Relaxed structures: NaLiS2

Biaxial strain was applied to NaLiS2 in the (0001) plane. Positive strain is tensile. The atoms and the rest of the lattice relaxed, so that the only stress is the imposed one.

NaLiS2 (P3m1), -1.5% biaxial strain in the (0001) plane, relaxed in PBEsol (GPAW):
{"group": "P3m1", "cell": {"a": 4.161, "c": 9.885}, "sites": [["Li", "1a", 0, 0, 0.9981], ["Li", "1c", "2/3", "1/3", 0.7593], ["Na", "1a", 0, 0, 0.5016], ["Na", "1b", "1/3", "2/3", 0.2385], ["S", "1b", "1/3", "2/3", 0.655], ["S", "1b", "1/3", "2/3", 0.8723], ["S", "1c", "2/3", "1/3", 0.127], ["S", "1c", "2/3", "1/3", 0.3483]]}

NaLiS2 (P3m1), -0.75% biaxial strain in the (0001) plane, relaxed in PBEsol (GPAW):
{"group": "P3m1", "cell": {"a": 4.193, "c": 9.858}, "sites": [["Li", "1a", 0, 0, 0.9981], ["Li", "1c", "2/3", "1/3", 0.7591], ["Na", "1a", 0, 0, 0.5015], ["Na", "1b", "1/3", "2/3", 0.2388], ["S", "1b", "1/3", "2/3", 0.6542], ["S", "1b", "1/3", "2/3", 0.8721], ["S", "1c", "2/3", "1/3", 0.1272], ["S", "1c", "2/3", "1/3", 0.3488]]}

NaLiS2 (P3m1), +0.75% biaxial strain in the (0001) plane, relaxed in PBEsol (GPAW):
{"group": "P3m1", "cell": {"a": 4.256, "c": 9.807}, "sites": [["Li", "1a", 0, 0, 0.9982], ["Li", "1c", "2/3", "1/3", 0.7587], ["Na", "1a", 0, 0, 0.5014], ["Na", "1b", "1/3", "2/3", 0.2394], ["S", "1b", "1/3", "2/3", 0.6527], ["S", "1b", "1/3", "2/3", 0.8719], ["S", "1c", "2/3", "1/3", 0.1277], ["S", "1c", "2/3", "1/3", 0.35]]}

NaLiS2 (P3m1), +1.5% biaxial strain in the (0001) plane, relaxed in PBEsol (GPAW):
{"group": "P3m1", "cell": {"a": 4.288, "c": 9.783}, "sites": [["Li", "1a", 0, 0, 0.9982], ["Li", "1c", "2/3", "1/3", 0.7586], ["Na", "1a", 0, 0, 0.5015], ["Na", "1b", "1/3", "2/3", 0.2396], ["S", "1b", "1/3", "2/3", 0.652], ["S", "1b", "1/3", "2/3", 0.8717], ["S", "1c", "2/3", "1/3", 0.1278], ["S", "1c", "2/3", "1/3", 0.3506]]}

NaLiS2 (P3m1), +1.5% biaxial strain in the (0001) plane, other dimensions held, relaxed in PBEsol (GPAW):
{"group": "P3m1", "cell": {"a": 4.288, "c": 9.833}, "sites": [["Li", "1a", 0, 0, 0.9982], ["Li", "1c", "2/3", "1/3", 0.7588], ["Na", "1a", 0, 0, 0.5015], ["Na", "1b", "1/3", "2/3", 0.2394], ["S", "1b", "1/3", "2/3", 0.6527], ["S", "1b", "1/3", "2/3", 0.8715], ["S", "1c", "2/3", "1/3", 0.1281], ["S", "1c", "2/3", "1/3", 0.3498]]}
